SrMgGe (P-6m2)

This crystal was modelled from SrAlGe (P-6m2) by replacing Al by Mg.

How was it computed?
Structure relaxed by PBEsol in a DFT program. Relaxed separately: the machine-learned potential PET-OMat-S.

Computing times, on virtual CPUs of a shared Intel Xeon (Granite Rapids) server
Method | k-points | One run
PBEsol | 11×11×9 | 12 s on 1 CPU
PET-OMat-S | n/a | under 1 s on 1 CPU
One run is the wall time to compute the 3-atom cell from scratch, at fixed geometry with those k-points, plus any analysis of its bands, orbitals and charges, which differs between methods.

The plasma energy is the unscreened one, from the bands' slopes on the Fermi surface, which was sampled on a fine grid of its own, and not on the k-mesh. It is not the plasmon's energy, which is shifted by transitions between bands. Among metals that have been measured, Drude fits to optical data mostly come within 10% of such values for simple and noble metals. They are up to about 40% lower for transition metals and their compounds, and lower still for strongly correlated ones. The mean over directions is a root mean square. The product ρλ of resistivity and mean free path follows from the Fermi surface alone, which was sampled on a fine grid of its own, and not on the k-mesh. It assumes one mean free path λ for all electrons, and gives neither ρ nor λ by itself. The smaller it is, the less resistivity a thin film's or wire's surfaces add. As a guide to real films it is rough: among metals that have been measured, fits to resistivity against thickness match it for some, and are larger for most, at times tenfold. The mean over directions is a harmonic one, and can be far from the value in any one direction: here the values in the basal plane and along c differ by a factor of up to 1.7.

Where are the atoms?
The crystal is hexagonal (P-6m2). Its primitive cell in JSON:
{"lattice_angstrom": [[4.5627, 0.0, 0.0], [-2.2813, 3.9514, 0.0], [0.0, 0.0, 4.5686]], "species": ["Mg", "Ge", "Sr"], "fractional": [[0.6667, 0.3333, 0.5], [0.3333, 0.6667, 0.5], [0.0, 0.0, 0.0]]}

What is known of its stability?
At 0 K, PBEsol finds an imaginary vibration in a supercell of 81 atoms, which may only come from too few k-points.

What does the calculation predict?
Method | Formation energy (eV/atom) | Volume per atom (Å³) | Drude plasma energy (mean over directions), in eV | Resistivity times mean free path, ρλ (mean over directions), in 10⁻¹⁶ Ω m²
PBEsol | −0.414 | 27.46 | 1.98 | 37.9
PET-OMat-S | −0.403 | 28.53 | n/a | n/a

It has no band gap in PBEsol.